Orthorhombic SrLaNaSSe2 from first principles

SrLaNaSSe2 was built from SrLaAgSSe2 (Cmcm) by replacing Ag by Na.

HSE06: hybrid DFT (our DFT code), gave the structure
r2SCAN: meta-GGA DFT (our DFT code), relaxed for itself
HISS+SOC: hybrid DFT (our DFT code), relaxed for itself
PET-OMAD-S: machine-learned potential, relaxed for itself

Computing times, on virtual CPUs of a shared AMD EPYC server
Method | k-points | One run
HSE06 (our DFT code) | 5×5×2 | 89 s on 4 CPUs
r2SCAN (our DFT code) | 6×6×2 | 91 s on 1 CPU
r2SCAN+D3(BJ)-ATM (our DFT code) | 6×6×2 | 58 s on 1 CPU
HISS+SOC (our DFT code) | 5×5×2 | 3.6 min on 12 CPUs
PET-OMAD-S | n/a | under 1 s on 1 CPU
One run is the wall time to compute the 12-atom cell from scratch, at fixed geometry with those k-points, plus any analysis of its bands, orbitals and charges, which differs between methods. Semilocal runs correct the energies, forces and stresses of HSE06 (our DFT code) and HISS+SOC (our DFT code) for a coarse k-mesh, and a single run's time leaves them out.

The formation energy's elemental references include the S8 molecule. HISS is a doubly range-separated hybrid on PBE, with exact exchange only at middle range. The HSE06 k-mesh is coarse, which can put its gap about 0.05 eV off.

Property | Method and value
Band gap (eV) | HSE06 gives 2.55, r2SCAN gives 2.18, HISS+SOC gives 2.78
Formation energy (eV/atom) | HSE06 gives −1.907, r2SCAN gives −2.007, PET-OMAD-S gives −1.683
Volume per atom (Å³) | HSE06 gives 27.56, r2SCAN gives 27.62, HISS+SOC gives 27.48, PET-OMAD-S gives 26.69
Bulk modulus (GPa) | PET-OMAD-S gives 39
Harmonic-mean electron mass (m_e) | r2SCAN gives 0.625
Harmonic-mean hole mass (m_e) | r2SCAN gives 0.95
Shear modulus (GPa) | PET-OMAD-S gives 17

In HSE06 the gap is indirect. PBEsol in the program GPAW has no result, as it didn't converge within the allowed steps. PBEsol+D3(BJ) in the program GPAW has no result, as it didn't converge within the allowed steps.

At 0 K, HSE06 finds no imaginary vibration at the zone centre, though PET-OMAD-S finds a vibration that is very soft or unstable.

The crystal is orthorhombic, Cmcm (No. 63), with a = 4.394 Å, b = 13.837 Å, c = 10.878 Å. Its sites are S 4c (0, 0.0886, 3/4); Se 8f (0, 0.6422, 0.0603); Sr 4c (0, 0.2579, 1/4); Na 4c (0, 0.5153, 1/4); La 4a (0, 0, 0).